Relaxed structures: MnFe6Co

In MnFe6Co, one Fe atom in 24 (next to 8 Fe) was replaced by Zn or Ru. All runs used one cell of 32 atoms, in which the atoms and the lattice relaxed.

MnFe6Co (I4/mmm), spin-polarized, relaxed in PBEsol:
{"group": "I4/mmm", "cell": {"a": 5.57, "c": 5.602}, "sites": [["Co", "2a", 0, 0, 0], ["Fe", "4c", 0, 0.5, 0], ["Fe", "8f", 0.25, 0.25, 0.25], ["Mn", "2b", 0, 0, 0.5]]}

Zn substituting for Fe (next to 8 Fe) in MnFe6Co (I4/mmm), 1 in 24, spin-polarized, relaxed in PBEsol:
{"group": "Fmmm", "cell": {"a": 11.15, "b": 11.176, "c": 11.22}, "sites": [["Co", "8c", 0, 0.25, 0.25], ["Co", "8g", 0.2489, 0, 0], ["Fe", "4b", 0, 0, 0.5], ["Fe", "8e", 0.25, 0.25, 0], ["Fe", "8f", 0.25, 0.25, 0.25], ["Fe", "8i", 0, 0, 0.2484], ["Fe", "32p", 0.1245, 0.1246, 0.3751], ["Fe", "32p", 0.1276, 0.1267, 0.1271], ["Mn", "8d", 0.25, 0, 0.25], ["Mn", "8h", 0, 0.2484, 0], ["Zn", "4a", 0, 0, 0]]}

Zn substituting for Fe (next to 8 Fe) in MnFe6Co (I4/mmm), 1 in 24, spin-polarized, relaxed in r2SCAN (doubtful):
{"group": "Fmmm", "cell": {"a": 11.484, "b": 11.531, "c": 11.544}, "sites": [["Co", "8e", 0.25, 0.25, 0], ["Co", "8i", 0, 0, 0.2499], ["Fe", "4b", 0, 0, 0.5], ["Fe", "8d", 0.25, 0, 0.25], ["Fe", "8f", 0.25, 0.25, 0.25], ["Fe", "8h", 0, 0.2495, 0], ["Fe", "32p", 0.1248, 0.1251, 0.376], ["Fe", "32p", 0.1263, 0.126, 0.1268], ["Mn", "8c", 0, 0.25, 0.25], ["Mn", "8g", 0.2494, 0, 0], ["Zn", "4a", 0, 0, 0]]}

Ru substituting for Fe (next to 8 Fe) in MnFe6Co (I4/mmm), 1 in 24, spin-polarized, relaxed in PBEsol:
{"group": "Fmmm", "cell": {"a": 11.133, "b": 11.222, "c": 11.264}, "sites": [["Co", "8d", 0.25, 0, 0.25], ["Co", "8h", 0, 0.2492, 0.5], ["Fe", "4b", 0, 0, 0.5], ["Fe", "8e", 0.25, 0.25, 0], ["Fe", "8f", 0.25, 0.25, 0.25], ["Fe", "8i", 0, 0, 0.2506], ["Fe", "32p", 0.125, 0.1244, 0.3754], ["Fe", "32p", 0.1265, 0.1271, 0.1271], ["Mn", "8c", 0, 0.25, 0.25], ["Mn", "8g", 0.2495, 0, 0], ["Ru", "4a", 0, 0, 0]]}

Ru substituting for Fe (next to 8 Fe) in MnFe6Co (I4/mmm), 1 in 24, spin-polarized, relaxed in r2SCAN (doubtful):
{"group": "Fmmm", "cell": {"a": 11.463, "b": 11.47, "c": 11.491}, "sites": [["Co", "8e", 0.25, 0.25, 0], ["Co", "8i", 0, 0, 0.2507], ["Fe", "4b", 0, 0, 0.5], ["Fe", "8d", 0.25, 0, 0.25], ["Fe", "8f", 0.25, 0.25, 0.25], ["Fe", "8h", 0, 0.2488, 0.5], ["Fe", "32p", 0.1266, 0.1226, 0.3769], ["Fe", "32p", 0.1284, 0.1247, 0.1251], ["Mn", "8c", 0, 0.25, 0.25], ["Mn", "8g", 0.2491, 0, 0], ["Ru", "4a", 0, 0, 0]]}
